CoRhNiAg (Cmm2)

CoRhNiAg was derived from RuRhNiCu (Cmm2; itself made from NiCu3 by substitution) by replacing Cu by Ag, then replacing Ru by Co.

Method
We optimised the atoms and lattice with plane-wave PBEsol in our DFT code, keeping the symmetry. We then ran the hybrid HSE06 (our DFT code) and r2SCAN (VASP) on the result. For comparison we relaxed it with the machine-learned potential PET-OMat-S.

Computing times, on virtual CPUs of a shared Intel Xeon server
Method | k-points | One run
PBEsol (our DFT code) | 16×16×4 | 6.3 min on 2 CPUs
r2SCAN (VASP) | 16×16×4 | not given
HSE06 (our DFT code) | 13×13×3 | 7 min on 6 CPUs
HSE12s (our DFT code) | 13×13×3 | 9.1 min on 6 CPUs
PET-OMat-S | n/a | under 1 s on 1 CPU
PBEsol+DMFT (w2dynamics) | 20×20×6 | not given
One run is the wall time to compute the 4-atom cell from scratch, at fixed geometry with those k-points, plus any analysis of its bands, orbitals and charges, which differs between methods. DMFT's k-points and times are for primitive cells, which can have fewer atoms, and one run covers its bands and all the iterations of its loop.

A machine-learned potential finds that this structure, once disturbed, distorts and gains at least 85 meV per atom. The Fermi velocity is from interpolated bands, which at times puts it 10 to 20% too low. HSE06 tends to make a metal's bands too wide and its moments too large, so a GGA is often nearer to measurement. The density of states is a broadened average over interpolated bands, and can be 20% or more from the value at the Fermi level itself. Bulk CoRhNiAg was computed with parallel spins. At its relaxed geometry under PBEsol, the lower of two antiparallel starts ends within 15 meV per magnetic atom, so the true order is left open.

Structure
Orthorhombic, Cmm2 (No. 35), with a = 2.720 Å, b = 4.404 Å, c = 8.771 Å
Ni 2a (0, 0, 0.010)
Ag 2a (0, 0, 0.491)
Co 2b (0, 1/2, 0.229)
Rh 2b (0, 1/2, 0.770)

Stability
At 0 K, PET-OMat-S finds it unstable, with imaginary vibration at the zone centre (down to 127i cm⁻¹). In PBEsol it is unstable against its elements.

Properties
Property | PBEsol | HSE06 | PET-OMat-S | r2SCAN
Formation energy (eV/atom) | 0.336 | n/a | 0.306 | n/a
Spin moment per atom (μB) | 0.76 | 0.93 | n/a | 0.83
Volume per atom (Å³) | 13.14 | n/a | 13.71 | n/a
Density of states at E_F (states/eV per atom) | 1.37 | 0.46 | n/a | 0.96
Mean Fermi velocity (10⁵ m/s) | 2.4 | n/a | n/a | 3.3

It has no band gap in PBEsol, and the states at the Fermi level are mainly Rh d, Co d and Ni d. It has none in HSE06 or HSE12s either. Dynamical mean-field theory (PBEsol+DMFT in w2dynamics; U = 7.3 eV and J = 0.88 eV on Co d; U = 8.5 eV and J = 0.93 eV on Ni d; U = 4.5 eV and J = 0.67 eV on Rh d) describes the paramagnet at 600 K. Such results depend on U and J. The paramagnet is a metal whose quasiparticles are damped, so its mass enhancement is rough. It has a mass enhancement of 4.7 and unscreened d moments of up to 1.6 μB.